Relaxed structures: Bi2Si3S9

In Bi2Si3S9, a fraction x of the Bi atoms was replaced by Sb. Every composition used one cell of 28 atoms with 4 of these sites, and the atoms and the lattice relaxed.

Bi2Si3S9 (P63/m), unstable to distortion according to a learned potential, relaxed in HSE06 (VASP):
{"group": "P6_3/m", "cell": {"a": 8.482, "c": 12.137}, "sites": [["Bi", "4f", "1/3", "2/3", 0.5111], ["S", "6h", 0.0544, 0.7771, 0.25], ["S", "12i", 0.0484, 0.6477, 0.603], ["Si", "6h", 0.0543, 0.7849, 0.75]]}

Bi2Si3S9 (P63/m), unstable to distortion according to a learned potential, relaxed in PBEsol (VASP):
{"group": "P6_3/m", "cell": {"a": 8.377, "c": 11.826}, "sites": [["Bi", "4f", "1/3", "2/3", 0.0038], ["S", "6h", 0.0521, 0.7693, 0.25], ["S", "12i", 0.0427, 0.6446, 0.597], ["Si", "6h", 0.0513, 0.7807, 0.75]]}

Bi2Si3S9 (P63/m), unstable to distortion according to a learned potential, relaxed in r2SCAN (VASP):
{"group": "P6_3/m", "cell": {"a": 8.494, "c": 11.971}, "sites": [["Bi", "4f", "1/3", "2/3", 0.5045], ["S", "6h", 0.0546, 0.7768, 0.25], ["S", "12i", 0.0487, 0.6494, 0.6003], ["Si", "6h", 0.0545, 0.7848, 0.75]]}

Bi3SbSi6S18 (P3), relaxed in PBEsol (VASP):
{"group": "P3", "cell": {"a": 8.371, "c": 11.793}, "sites": [["Bi", "1b", "1/3", "2/3", 0.4914], ["Bi", "1c", "2/3", "1/3", 0.0015], ["Bi", "1c", "2/3", "1/3", 0.5065], ["S", "3d", 0.047, 0.6594, 0.591], ["S", "3d", 0.0523, 0.6372, 0.8972], ["S", "3d", 0.0539, 0.7701, 0.2503], ["S", "3d", 0.2846, 0.0592, 0.7615], ["S", "3d", 0.3986, 0.043, 0.098], ["S", "3d", 0.3986, 0.0443, 0.4047], ["Sb", "1b", "1/3", "2/3", 0.9939], ["Si", "3d", 0.0584, 0.7852, 0.7485], ["Si", "3d", 0.271, 0.053, 0.251]]}

Bi3SbSi6S18 (P3), relaxed in r2SCAN (VASP):
{"group": "P3", "cell": {"a": 8.492, "c": 11.98}, "sites": [["Bi", "1b", "1/3", "2/3", 0.5001], ["Bi", "1c", "2/3", "1/3", 0.0106], ["Bi", "1c", "2/3", "1/3", 0.4972], ["S", "3d", 0.0529, 0.6623, 0.5951], ["S", "3d", 0.0557, 0.7773, 0.2519], ["S", "3d", 0.0579, 0.6441, 0.8941], ["S", "3d", 0.2793, 0.0606, 0.7591], ["S", "3d", 0.3985, 0.0494, 0.1018], ["S", "3d", 0.4002, 0.0496, 0.4011], ["Sb", "1b", "1/3", "2/3", 0.9838], ["Si", "3d", 0.0606, 0.7887, 0.7481], ["Si", "3d", 0.2698, 0.0556, 0.2515]]}

BiSbSi3S9 (P63), relaxed in PBEsol (VASP):
{"group": "P6_3", "cell": {"a": 8.363, "c": 11.765}, "sites": [["Bi", "2b", "1/3", "2/3", 0.0038], ["S", "6c", 0.0479, 0.6604, 0.9082], ["S", "6c", 0.0536, 0.6388, 0.6008], ["S", "6c", 0.0609, 0.7752, 0.2382], ["Sb", "2b", "1/3", "2/3", 0.5032], ["Si", "6c", 0.06, 0.7864, 0.7504]]}

BiSbSi3S9 (P63), relaxed in r2SCAN (VASP):
{"group": "P6_3", "cell": {"a": 8.494, "c": 11.984}, "sites": [["Bi", "2b", "1/3", "2/3", 0.9938], ["S", "6c", 0.0549, 0.6674, 0.9042], ["S", "6c", 0.0588, 0.6427, 0.6053], ["S", "6c", 0.062, 0.7824, 0.2376], ["Sb", "2b", "1/3", "2/3", 0.5146], ["Si", "6c", 0.0619, 0.7902, 0.7501]]}

BiSb3Si6S18 (P3), relaxed in PBEsol (VASP):
{"group": "P3", "cell": {"a": 8.354, "c": 11.755}, "sites": [["Bi", "1b", "1/3", "2/3", 0.4941], ["S", "3d", 0.048, 0.6609, 0.59], ["S", "3d", 0.0522, 0.6371, 0.8974], ["S", "3d", 0.0662, 0.7778, 0.2504], ["S", "3d", 0.2859, 0.0607, 0.7614], ["S", "3d", 0.4053, 0.0565, 0.4055], ["S", "3d", 0.4055, 0.0555, 0.098], ["Sb", "1b", "1/3", "2/3", 0.9908], ["Sb", "1c", "2/3", "1/3", 0.0059], ["Sb", "1c", "2/3", "1/3", 0.5021], ["Si", "3d", 0.0597, 0.7865, 0.7483], ["Si", "3d", 0.2765, 0.0652, 0.2514]]}

BiSb3Si6S18 (P3), relaxed in r2SCAN (VASP):
{"group": "P3", "cell": {"a": 8.485, "c": 12.015}, "sites": [["Bi", "1b", "1/3", "2/3", 0.505], ["S", "3d", 0.0545, 0.6662, 0.5945], ["S", "3d", 0.058, 0.6433, 0.8928], ["S", "3d", 0.0665, 0.7845, 0.2528], ["S", "3d", 0.28, 0.0617, 0.76], ["S", "3d", 0.404, 0.0619, 0.1021], ["S", "3d", 0.4075, 0.0617, 0.4006], ["Sb", "1b", "1/3", "2/3", 0.9792], ["Sb", "1c", "2/3", "1/3", 0.0174], ["Sb", "1c", "2/3", "1/3", 0.4901], ["Si", "3d", 0.0615, 0.7901, 0.7481], ["Si", "3d", 0.2743, 0.0665, 0.2519]]}

Sb2Si3S9 (P63/m), relaxed in PBEsol (VASP):
{"group": "P6_3/m", "cell": {"a": 8.341, "c": 11.748}, "sites": [["S", "6h", 0.0664, 0.7773, 0.25], ["S", "12i", 0.0557, 0.6509, 0.5959], ["Sb", "4f", "1/3", "2/3", 0.5032], ["Si", "6h", 0.0652, 0.789, 0.75]]}

Sb2Si3S9 (P63/m), relaxed in r2SCAN (VASP):
{"group": "P6_3/m", "cell": {"a": 8.476, "c": 12.043}, "sites": [["S", "6h", 0.0666, 0.7842, 0.25], ["S", "12i", 0.0618, 0.6565, 0.601], ["Sb", "4f", "1/3", "2/3", 0.5159], ["Si", "6h", 0.0663, 0.7924, 0.75]]}
